Relaxed structures: Sn2SSe3

The amount of Nb in Sn2SSe3 was varied, by putting it in place of one Sn atom (next to 6 Se) in cells of 36 and 12 atoms. In each cell the atoms and the lattice relaxed.

Sn2SSe3 (P-3m1), relaxed in r2SCAN+D3(BJ) (VASP):
{"group": "P-3m1", "cell": {"a": 3.785, "c": 24.592}, "sites": [["S", "2d", "1/3", "2/3", 0.9409], ["Se", "2d", "1/3", "2/3", 0.1814], ["Se", "2d", "1/3", "2/3", 0.4371], ["Se", "2d", "1/3", "2/3", 0.6921], ["Sn", "2c", 0, 0, 0.1171], ["Sn", "2c", 0, 0, 0.3725]]}

Nb substituting for Sn (next to 6 Se) in Sn2SSe3 (P-3m1), 8.33% Nb, spin-polarized, relaxed in r2SCAN+D3(BJ) (VASP):
{"group": "P31m", "cell": {"a": 6.554, "c": 24.5}, "sites": [["Nb", "1a", 0, 0, 0.4805], ["S", "3c", 0, 0.3333, 0.0636], ["S", "3c", 0, 0.6664, 0.1822], ["Se", "3c", 0, 0.3039, 0.5568], ["Se", "3c", 0, 0.3324, 0.8142], ["Se", "3c", 0, 0.3329, 0.3049], ["Se", "3c", 0, 0.6654, 0.6845], ["Se", "3c", 0, 0.6666, 0.9408], ["Se", "3c", 0, 0.6702, 0.4303], ["Sn", "1a", 0, 0, 0.0053], ["Sn", "1a", 0, 0, 0.2402], ["Sn", "1a", 0, 0, 0.7489], ["Sn", "2b", "1/3", "2/3", 0.0054], ["Sn", "2b", "1/3", "2/3", 0.2404], ["Sn", "2b", "1/3", "2/3", 0.5007], ["Sn", "2b", "1/3", "2/3", 0.7495]]}

Nb substituting for Sn (next to 6 Se) in Sn2SSe3 (P-3m1), 8.33% Nb, spin-polarized, relaxed in PBE+D3(BJ) (VASP):
{"group": "P31m", "cell": {"a": 6.572, "c": 23.721}, "sites": [["Nb", "1a", 0, 0, 0.5207], ["S", "3c", 0, 0.3336, 0.8207], ["S", "3c", 0, 0.6669, 0.9335], ["Se", "3c", 0, 0.3284, 0.5726], ["Se", "3c", 0, 0.3335, 0.0619], ["Se", "3c", 0, 0.3359, 0.3186], ["Se", "3c", 0, 0.6672, 0.6923], ["Se", "3c", 0, 0.6688, 0.1828], ["Se", "3c", 0, 0.701, 0.4406], ["Sn", "1a", 0, 0, 0.2517], ["Sn", "1a", 0, 0, 0.7602], ["Sn", "1a", 0, 0, 0.9944], ["Sn", "2b", "1/3", "2/3", 0.2502], ["Sn", "2b", "1/3", "2/3", 0.4984], ["Sn", "2b", "1/3", "2/3", 0.7599], ["Sn", "2b", "1/3", "2/3", 0.9943]]}

Nb substituting for Sn (next to 6 Se) in Sn2SSe3 (P-3m1), 25% Nb, spin-polarized, relaxed in r2SCAN+D3(BJ) (VASP):
12
Lattice="3.7113 0 0 -1.8556 3.214 0 0 0 24.5318" pbc="T T T"
Sn 0 2.143 0.118
S 1.856 1.071 1.568
S 0 0 4.534
Sn 0 2.143 5.985
Se 1.856 1.071 7.592
Se 0 0 10.592
Nb 0 2.143 12.139
Se 1.856 1.071 13.686
Se 0 0 16.667
Sn 0 2.143 18.28
Se 1.856 1.071 19.891
Se 0 0 23.043

Nb substituting for Sn (next to 6 Se) in Sn2SSe3 (P-3m1), 25% Nb, spin-polarized, relaxed in PBE+D3(BJ) (VASP):
12
Lattice="3.7058 0 0 -1.8529 3.2093 0 0 0 23.869" pbc="T T T"
Sn 0 2.14 0.112
S 1.853 1.07 1.583
S 0 0 4.368
Sn 0 2.14 5.84
Se 1.853 1.07 7.474
Se 0 0 10.253
Nb 0 2.14 11.812
Se 1.853 1.07 13.371
Se 0 0 16.132
Sn 0 2.14 17.771
Se 1.853 1.07 19.41
Se 0 0 22.347
